Relaxed structures: Fe3Ge

In Fe3Ge, one Fe atom in 24 (next to 4 Fe and 4 Ge) was replaced by Mo or Sn. All runs used one cell of 32 atoms, in which the atoms and the lattice relaxed.

Mo substituting for Fe (next to 4 Fe and 4 Ge) in Fe3Ge (Fm-3m), 1 in 24, spin-polarized, relaxed in r2SCAN:
{"group": "F-43m", "cell": {"a": 11.559}, "sites": [["Fe", "4b", 0, 0, 0.5], ["Fe", "4c", 0.25, 0.25, 0.25], ["Fe", "4d", 0.25, 0.25, 0.75], ["Fe", "16e", 0.1251, 0.1251, 0.6251], ["Fe", "16e", 0.1277, 0.1277, 0.1277], ["Fe", "24f", 0, 0, 0.2491], ["Fe", "24g", 0.003, 0.25, 0.25], ["Ge", "16e", 0.1234, 0.1234, 0.3766], ["Ge", "16e", 0.1301, 0.1301, 0.8699], ["Mo", "4a", 0, 0, 0]]}

Mo substituting for Fe (next to 4 Fe and 4 Ge) in Fe3Ge (Fm-3m), 1 in 24, spin-polarized, relaxed in PBEsol:
{"group": "F-43m", "cell": {"a": 11.338}, "sites": [["Fe", "4b", 0, 0, 0.5], ["Fe", "4c", 0.25, 0.25, 0.25], ["Fe", "4d", 0.25, 0.25, 0.75], ["Fe", "16e", 0.1244, 0.1244, 0.6244], ["Fe", "16e", 0.1276, 0.1276, 0.1276], ["Fe", "24f", 0, 0, 0.2489], ["Fe", "24g", 0.0025, 0.25, 0.25], ["Ge", "16e", 0.1241, 0.1241, 0.3759], ["Ge", "16e", 0.1301, 0.1301, 0.8699], ["Mo", "4a", 0, 0, 0]]}

Sn substituting for Fe (next to 4 Fe and 4 Ge) in Fe3Ge (Fm-3m), 1 in 24, spin-polarized, relaxed in r2SCAN:
{"group": "F-43m", "cell": {"a": 11.669}, "sites": [["Fe", "4b", 0, 0, 0.5], ["Fe", "4c", 0.25, 0.25, 0.25], ["Fe", "4d", 0.25, 0.25, 0.75], ["Fe", "16e", 0.1237, 0.1237, 0.6237], ["Fe", "16e", 0.1304, 0.1304, 0.1304], ["Fe", "24f", 0, 0, 0.2466], ["Fe", "24g", 0.0021, 0.25, 0.25], ["Ge", "16e", 0.1213, 0.1213, 0.3787], ["Ge", "16e", 0.137, 0.137, 0.863], ["Sn", "4a", 0, 0, 0]]}

Sn substituting for Fe (next to 4 Fe and 4 Ge) in Fe3Ge (Fm-3m), 1 in 24, spin-polarized, relaxed in PBEsol:
{"group": "F-43m", "cell": {"a": 11.415}, "sites": [["Fe", "4b", 0, 0, 0.5], ["Fe", "4c", 0.25, 0.25, 0.25], ["Fe", "4d", 0.25, 0.25, 0.75], ["Fe", "16e", 0.1231, 0.1231, 0.6231], ["Fe", "16e", 0.1303, 0.1303, 0.1303], ["Fe", "24f", 0, 0, 0.2468], ["Fe", "24g", 0.0001, 0.25, 0.25], ["Ge", "16e", 0.1243, 0.1243, 0.3757], ["Ge", "16e", 0.135, 0.135, 0.865], ["Sn", "4a", 0, 0, 0]]}
